Relaxed structures: LaTl2BiSe4

One point defect at a time was put into LaTl2BiSe4: Bi-on-Tl antisite (site 1 of 2); Bi vacancy; Se-on-Bi antisite. The perfect cell has 32 atoms. Its lattice was held, and the atoms relaxed.

A neutral Bi-on-Tl antisite (site 1 of 2) in LaTl2BiSe4 (P2/m), 32-atom cell, relaxed in r2SCAN (VASP):
{"group": "C2/m", "cell": {"a": 15.04, "b": 17.394, "c": 9.146, "beta": 123.12}, "sites": [["Bi", "2a", 0, 0, 0], ["Bi", "2c", 0, 0, 0.5], ["Bi", "2d", 0, 0.5, 0.5], ["Bi", "4h", 0, 0.2547, 0.5], ["La", "8j", 0.2466, 0.1243, 0.4912], ["Se", "4i", 0.2372, 0, 0.7112], ["Se", "4i", 0.248, 0.5, 0.7351], ["Se", "8j", 0.0071, 0.1161, 0.265], ["Se", "8j", 0.0117, 0.3733, 0.2907], ["Se", "8j", 0.2351, 0.2483, 0.7108], ["Tl", "2b", 0, 0.5, 0], ["Tl", "4g", 0, 0.2498, 0], ["Tl", "8j", 0.2499, 0.1254, 0.9972]]}

A neutral Bi-on-Tl antisite (site 1 of 2) in LaTl2BiSe4 (P2/m), 32-atom cell, relaxed in PBEsol (VASP):
{"group": "C2/m", "cell": {"a": 14.861, "b": 17.183, "c": 8.97, "beta": 123.39}, "sites": [["Bi", "2a", 0, 0, 0], ["Bi", "2c", 0, 0, 0.5], ["Bi", "2d", 0, 0.5, 0.5], ["Bi", "4h", 0, 0.2522, 0.5], ["La", "8j", 0.2484, 0.1244, 0.4939], ["Se", "4i", 0.239, 0, 0.7164], ["Se", "4i", 0.2496, 0, 0.2613], ["Se", "8j", 0.0066, 0.1174, 0.2638], ["Se", "8j", 0.0097, 0.3734, 0.2846], ["Se", "8j", 0.2373, 0.2483, 0.7152], ["Tl", "2b", 0, 0.5, 0], ["Tl", "4g", 0, 0.2509, 0], ["Tl", "8j", 0.2496, 0.3742, 0.0016]]}

A neutral Bi vacancy in LaTl2BiSe4 (P2/m), 32-atom cell, spin-polarized, relaxed in r2SCAN (VASP):
31
Lattice="4.9955 0 7.6618 -7.5201 8.6971 -0.0021 -7.5201 -8.6971 -0.0021" pbc="T T T"
Tl -7.533 -4.549 0.009
Tl -11.393 -2.119 0.008
Tl -3.673 -2.119 0.01
Tl -7.533 -0.662 0.009
Tl -11.356 2.219 0.004
Tl -3.71 2.219 0.014
Tl -7.533 4.435 0.009
Tl -7.533 8.637 0.009
Se -9.517 0.102 1.659
Se -6.266 -2.1 2.035
Se -6.449 6.391 2.046
Se -2.565 -4.258 2.221
Se -2.518 0.07 2.249
Se -6.144 2.244 2.226
Se -2.546 4.392 2.212
Se -6.318 -6.534 2.274
La -8.769 2.254 3.749
Bi -5.035 -4.683 3.84
La -8.814 -2.096 3.775
Bi -5.035 0.133 3.84
Bi -5.035 4.427 3.84
La -1.257 -2.096 3.906
La -1.302 2.254 3.931
Se -3.753 -6.534 5.406
Se -7.553 0.07 5.431
Se -7.506 -4.258 5.46
Se -3.927 2.244 5.454
Se -7.525 4.392 5.469
Se -3.805 -2.1 5.645
Se -3.622 6.391 5.635
Se -0.554 0.102 6.021

A neutral Bi vacancy in LaTl2BiSe4 (P2/m), 32-atom cell, spin-polarized, relaxed in PBEsol (VASP):
31
Lattice="4.9354 0 7.4905 -7.4305 8.5916 -0.0015 -7.4305 -8.5916 -0.0015" pbc="T T T"
Tl -7.443 -4.484 0.01
Tl -11.257 -2.088 0.019
Tl -3.63 -2.088 0
Tl -7.443 -0.658 0.01
Tl -11.212 2.204 0.009
Tl -3.675 2.204 0.01
Tl -7.443 4.31 0.01
Tl -7.443 8.547 0.01
Se -9.425 0.103 1.639
Se -6.181 -2.12 2.028
Se -6.357 6.322 1.968
Se -2.522 -4.197 2.141
Se -6.095 2.21 2.142
Se -2.506 4.347 2.124
Se -6.25 -6.457 2.169
Se -2.488 0.073 2.151
La -8.734 -2.059 3.714
La -8.666 2.235 3.685
Bi -4.976 -4.58 3.755
La -1.218 -2.059 3.796
Bi -4.976 0.096 3.755
La -1.286 2.235 3.825
Bi -4.976 4.38 3.755
Se -3.702 -6.457 5.341
Se -7.429 -4.197 5.369
Se -7.464 0.073 5.358
Se -3.856 2.21 5.368
Se -7.445 4.347 5.386
Se -3.77 -2.12 5.482
Se -3.595 6.322 5.541
Se -0.526 0.103 5.871

A neutral Se-on-Bi antisite in LaTl2BiSe4 (P2/m), 32-atom cell, relaxed in r2SCAN (VASP):
{"group": "C2/m", "cell": {"a": 15.04, "b": 17.394, "c": 9.146, "beta": 123.12}, "sites": [["Bi", "2d", 0, 0.5, 0.5], ["Bi", "4h", 0, 0.2452, 0.5], ["La", "8j", 0.2452, 0.3762, 0.4893], ["Se", "2c", 0, 0, 0.5], ["Se", "4i", 0.2351, 0.5, 0.71], ["Se", "4i", 0.2358, 0.5, 0.2525], ["Se", "8j", 0.0061, 0.3716, 0.2823], ["Se", "8j", 0.0125, 0.1125, 0.306], ["Se", "8j", 0.2371, 0.2512, 0.7129], ["Tl", "2a", 0, 0, 0], ["Tl", "2b", 0, 0.5, 0], ["Tl", "4g", 0, 0.2488, 0], ["Tl", "8j", 0.2466, 0.1236, 0.9954]]}

A neutral Se-on-Bi antisite in LaTl2BiSe4 (P2/m), 32-atom cell, relaxed in PBEsol (VASP):
{"group": "C2/m", "cell": {"a": 14.861, "b": 17.183, "c": 8.97, "beta": 123.39}, "sites": [["Bi", "2d", 0, 0.5, 0.5], ["Bi", "4h", 0, 0.2453, 0.5], ["La", "8j", 0.2449, 0.3761, 0.4894], ["Se", "2c", 0, 0, 0.5], ["Se", "4i", 0.2371, 0.5, 0.7149], ["Se", "4i", 0.2404, 0.5, 0.255], ["Se", "8j", 0.005, 0.3717, 0.2774], ["Se", "8j", 0.0113, 0.1121, 0.3021], ["Se", "8j", 0.2391, 0.2514, 0.7173], ["Tl", "2a", 0, 0, 0], ["Tl", "2b", 0, 0.5, 0], ["Tl", "4g", 0, 0.2472, 0], ["Tl", "8j", 0.2463, 0.1238, 0.9949]]}
